Triclinic Gd2B4O9 from first principles

The starting structure is Materials Project mp-31369.

VASP relaxed the atoms and the lattice in PBE+U, with PBE PAW potentials (B, O, Gd), a 520 eV cutoff, Gaussian smearing of 0.05 eV, U = 6 eV on Gd f and 4×4×3 k-points along the computed cell's own vectors. The spins are collinear and spin–orbit coupling is left out, so no moment has an orbital part. An atom's moment is the part within a sphere round it, so the atoms' moments needn't add up to the cell's. In a test, a search of spin orders like the one below ended with antiparallel spins for three in four known antiferromagnets, and with parallel ones for seven in eight ferromagnets.

Computing times, on virtual CPUs of a shared Intel Xeon server
Method | k-points | Work | Runs | Total CPU time
PBE+U (VASP) | 4×4×3 | 1 cell of 30 atoms, relaxed | 4 | 8.7 h
A total includes any relaxation, mostly from another method's geometry, and further runs for band edges, spin states, other properties or references, whose cells and meshes can differ.

The PBE+U formation energy is against the pure elements, each relaxed by the same method. It includes the fitted corrections of Wang et al. (2021) that the Materials Project uses: −0.687 eV for each O. In a test on known compounds, such values lay typically 0.05 eV per atom from measured enthalpies, and over 0.18 in one case of ten. It doesn't show whether the crystal is stable against other compounds.

The crystal is triclinic, P-1 (No. 2), with a = 6.265 Å, b = 6.551 Å, c = 7.571 Å, α = 102.0°, β = 97.0°, γ = 102.4°. These and the sites are of the conventional cell, and the computed one has 30 atoms.

Element | Site | Position | Spin moment in PBE+U (μB)
B | 2i | 0.9938, 0.1483, 0.1878 | 0.00
B | 2i | 0.3726, 0.6434, 0.3469 | 0.00
B | 2i | 0.2720, 0.6661, 0.0183 | 0.00
B | 2i | 0.3379, 0.3227, 0.0753 | 0.00
O | 2i | 0.4246, 0.1856, 0.5584 | −0.02
O | 2i | 0.2396, 0.7361, 0.2084 | −0.01
O | 2i | 0.2202, 0.5958, 0.4750 | −0.02
O | 2i | 0.8579, 0.2797, 0.1398 | −0.01
O | 2i | 0.4569, 0.4640, 0.2522 | −0.01
O | 2i | 0.7715, 0.5675, 0.0392 | −0.01
O | 2i | 0.1862, 0.1385, 0.1209 | 0.00
O | 2i | 0.9322, 0.0463, 0.3219 | −0.01
O | 2i | 0.5057, 0.7851, 0.0158 | −0.01
Gd | 2i | 0.5479, 0.0910, 0.2849 | 6.84
Gd | 2i | 0.1146, 0.3231, 0.6417 | 6.84

Property | Method and value
Net spin moment of the 30-atom cell | PBE+U gives 28.00 μB
Formation energy | PBE+U gives −3.262 eV/atom
Volume | PBE+U gives 9.74 Å³ per atom

In PBE+U the state given has parallel spins, and a gap at the computed k-points. Its spins started with sizes of 7 μB on Gd. The crystal was first relaxed from a start with parallel spins, and two other patterns of signs were then tried at that geometry. The first state is the one given. The nearest other had antiparallel spins that cancel, and lay within 1 meV per atom of Gd of it, above or below. So small a difference leaves the true order open. The relaxation kept the symmetry of the atoms and their starting spins. Any distortions of under 0.02 Å were then averaged out.